Relaxed structures: Ta2V2GeSi

In Ta2V2GeSi, every V atom was replaced by Zr or Hf. Each began in the structure of Ta2V2GeSi, and the atoms and the lattice relaxed within its symmetry.

Ta2V2GeSi (P4mm), relaxed in optPBE-vdW (VASP):
{"group": "P4mm", "cell": {"a": 3.587, "c": 7.077}, "sites": [["Ge", "1a", 0, 0, 0.3848], ["Si", "1b", 0.5, 0.5, 0.8996], ["Ta", "1a", 0, 0, 0.0004], ["Ta", "1b", 0.5, 0.5, 0.2745], ["V", "2c", 0, 0.5, 0.648]]}

Ta2V2GeSi (P4mm), relaxed in r2SCAN+SOC (our DFT code):
{"group": "P4mm", "cell": {"a": 3.56, "c": 7.019}, "sites": [["Ge", "1a", 0, 0, 0.3851], ["Si", "1b", 0.5, 0.5, 0.8992], ["Ta", "1a", 0, 0, 0.001], ["Ta", "1b", 0.5, 0.5, 0.2742], ["V", "2c", 0, 0.5, 0.6479]]}

Ta2V2GeSi (P4mm), relaxed in optB88-vdW (CP2K):
{"group": "P4mm", "cell": {"a": 3.582, "c": 7.075}, "sites": [["Ge", "1a", 0, 0, 0.3844], ["Si", "1b", 0.5, 0.5, 0.9001], ["Ta", "1a", 0, 0, 0.0004], ["Ta", "1b", 0.5, 0.5, 0.2732], ["V", "2c", 0, 0.5, 0.6486]]}

Ta2Zr2GeSi (P4mm), relaxed in PBEsol (our DFT code):
{"group": "P4mm", "cell": {"a": 3.755, "c": 7.441}, "sites": [["Ge", "1a", 0, 0, 0.3615], ["Si", "1b", 0.5, 0.5, 0.9234], ["Ta", "1a", 0, 0, 0.0076], ["Ta", "1b", 0.5, 0.5, 0.2692], ["Zr", "2c", 0, 0.5, 0.6467]]}

Ta2Zr2GeSi (P4mm), relaxed in optPBE-vdW (VASP):
{"group": "P4mm", "cell": {"a": 3.818, "c": 7.517}, "sites": [["Ge", "1a", 0, 0, 0.361], ["Si", "1b", 0.5, 0.5, 0.924], ["Ta", "1a", 0, 0, 0.0069], ["Ta", "1b", 0.5, 0.5, 0.2691], ["Zr", "2c", 0, 0.5, 0.6471]]}

Ta2Zr2GeSi (P4mm), relaxed in HSE06 (our DFT code):
{"group": "P4mm", "cell": {"a": 3.785, "c": 7.46}, "sites": [["Ge", "1a", 0, 0, 0.3631], ["Si", "1b", 0.5, 0.5, 0.9218], ["Ta", "1a", 0, 0, 0.0092], ["Ta", "1b", 0.5, 0.5, 0.2669], ["Zr", "2c", 0, 0.5, 0.6472]]}

Ta2Zr2GeSi (P4mm), relaxed in optB88-vdW (CP2K):
{"group": "P4mm", "cell": {"a": 3.81, "c": 7.522}, "sites": [["Ge", "1a", 0, 0, 0.3603], ["Si", "1b", 0.5, 0.5, 0.9247], ["Ta", "1a", 0, 0, 0.0066], ["Ta", "1b", 0.5, 0.5, 0.2682], ["Zr", "2c", 0, 0.5, 0.6478]]}

Ta2Hf2GeSi (P4mm), relaxed in PBEsol (our DFT code):
{"group": "P4mm", "cell": {"a": 3.756, "c": 7.359}, "sites": [["Ge", "1a", 0, 0, 0.3644], ["Hf", "2c", 0, 0.5, 0.647], ["Si", "1b", 0.5, 0.5, 0.9203], ["Ta", "1a", 0, 0, 0.006], ["Ta", "1b", 0.5, 0.5, 0.2706]]}

Ta2Hf2GeSi (P4mm), relaxed in optPBE-vdW (VASP):
{"group": "P4mm", "cell": {"a": 3.816, "c": 7.436}, "sites": [["Ge", "1a", 0, 0, 0.3636], ["Hf", "2c", 0, 0.5, 0.6473], ["Si", "1b", 0.5, 0.5, 0.9213], ["Ta", "1a", 0, 0, 0.005], ["Ta", "1b", 0.5, 0.5, 0.2708]]}

Ta2Hf2GeSi (P4mm), relaxed in r2SCAN+SOC (our DFT code):
{"group": "P4mm", "cell": {"a": 3.784, "c": 7.378}, "sites": [["Ge", "1a", 0, 0, 0.365], ["Hf", "2c", 0, 0.5, 0.6474], ["Si", "1b", 0.5, 0.5, 0.9197], ["Ta", "1a", 0, 0, 0.0059], ["Ta", "1b", 0.5, 0.5, 0.27]]}

Ta2Hf2GeSi (P4mm), relaxed in HSE06 (our DFT code):
{"group": "P4mm", "cell": {"a": 3.79, "c": 7.385}, "sites": [["Ge", "1a", 0, 0, 0.3648], ["Hf", "2c", 0, 0.5, 0.6473], ["Si", "1b", 0.5, 0.5, 0.9199], ["Ta", "1a", 0, 0, 0.007], ["Ta", "1b", 0.5, 0.5, 0.269]]}

Ta2Hf2GeSi (P4mm), relaxed in optB88-vdW (CP2K):
{"group": "P4mm", "cell": {"a": 3.806, "c": 7.447}, "sites": [["Ge", "1a", 0, 0, 0.3629], ["Hf", "2c", 0, 0.5, 0.6482], ["Si", "1b", 0.5, 0.5, 0.9215], ["Ta", "1a", 0, 0, 0.0051], ["Ta", "1b", 0.5, 0.5, 0.2694]]}

Ta2Zr2GeSi (P4mm), held on the lattice of Ta2V2GeSi, relaxed in r2SCAN (our DFT code):
{"group": "P4mm", "cell": {"a": 3.559, "c": 7.025}, "sites": [["Ge", "1a", 0, 0, 0.36], ["Si", "1b", 0.5, 0.5, 0.925], ["Ta", "1a", 0, 0, 0.0063], ["Ta", "1b", 0.5, 0.5, 0.2718], ["Zr", "2c", 0, 0.5, 0.6461]]}

Ta2Zr2GeSi (P4mm), held on the lattice of Ta2V2GeSi, relaxed in PBEsol (our DFT code):
{"group": "P4mm", "cell": {"a": 3.541, "c": 6.991}, "sites": [["Ge", "1a", 0, 0, 0.3605], ["Si", "1b", 0.5, 0.5, 0.9247], ["Ta", "1a", 0, 0, 0.0059], ["Ta", "1b", 0.5, 0.5, 0.2726], ["Zr", "2c", 0, 0.5, 0.6458]]}

Ta2Zr2GeSi (P4mm), held on the lattice of Ta2V2GeSi, relaxed in optPBE-vdW (VASP):
{"group": "P4mm", "cell": {"a": 3.587, "c": 7.077}, "sites": [["Ge", "1a", 0, 0, 0.3602], ["Si", "1b", 0.5, 0.5, 0.925], ["Ta", "1a", 0, 0, 0.0058], ["Ta", "1b", 0.5, 0.5, 0.2722], ["Zr", "2c", 0, 0.5, 0.646]]}

Ta2Zr2GeSi (P4mm), held on the lattice of Ta2V2GeSi, relaxed in HSE06 (our DFT code):
{"group": "P4mm", "cell": {"a": 3.55, "c": 7.016}, "sites": [["Ge", "1a", 0, 0, 0.362], ["Si", "1b", 0.5, 0.5, 0.9231], ["Ta", "1a", 0, 0, 0.0073], ["Ta", "1b", 0.5, 0.5, 0.2708], ["Zr", "2c", 0, 0.5, 0.6461]]}

Ta2Zr2GeSi (P4mm), held on the lattice of Ta2V2GeSi, relaxed in optB88-vdW (CP2K):
{"group": "P4mm", "cell": {"a": 3.582, "c": 7.076}, "sites": [["Ge", "1a", 0, 0, 0.3594], ["Si", "1b", 0.5, 0.5, 0.9257], ["Ta", "1a", 0, 0, 0.0056], ["Ta", "1b", 0.5, 0.5, 0.2718], ["Zr", "2c", 0, 0.5, 0.6464]]}
